Cubic Nb4Co4Sn3Pb from first principles

This crystal was built from NbCoSn (F-43m) by replacing 25% of the Sn by Pb in an ordered pattern.

Method
The geometry is from PBEsol (VASP, 450 eV cutoff) under symmetry constraints. Single-point runs followed with rSCAN (GPAW).

Computing times, on virtual CPUs of a shared server
Method | k-points | One run
PBEsol (VASP) | 4×4×4 | not given
rSCAN (GPAW) | 4×4×4 | 7.8 min on 2 CPUs
One run is the wall time to compute the 12-atom cell from scratch, at fixed geometry with those k-points, plus any analysis of its bands, orbitals and charges, which differs between methods.

The properties listed below are for a state with no moment on Co. Spin-orbit coupling is left out of the properties listed below, though the crystal holds Pb.

Structure
The crystal is cubic (P-43m). Its primitive cell in POSCAR format:
Nb4Co4Sn3Pb
1.0
0 -5.9125 0
-5.9125 0 0
0 0 -5.9125
Co Nb Pb Sn
4 4 1 3
Direct
0.2527 0.2527 0.2527
0.2527 0.7473 0.7473
0.7473 0.2527 0.7473
0.7473 0.7473 0.2527
0.5 0.5 0.5
0.5 0 0
0 0.5 0
0 0 0.5
0 0 0
0 0.5 0.5
0.5 0 0.5
0.5 0.5 0

Stability
At 0 K, PBEsol finds no imaginary vibration at the zone centre.

Properties
Band gap (eV): PBEsol gives 0.99, rSCAN gives 1.13
Formation energy (eV/atom): PBEsol gives −0.292
Volume per atom (Å³): PBEsol gives 17.22
Bulk modulus (GPa): PBEsol gives 170
Harmonic-mean electron mass (m_e): PBEsol gives 1.378
Shear modulus (GPa): PBEsol gives 80
Debye temperature from elasticity (K): PBEsol gives 375

In PBEsol the gap is indirect; the valence edge is mainly Co d; the conduction edge is mainly Co d and Nb d. In Quantum ESPRESSO, PBEsol gives a harmonic-mean electron mass of 0.741 m_e.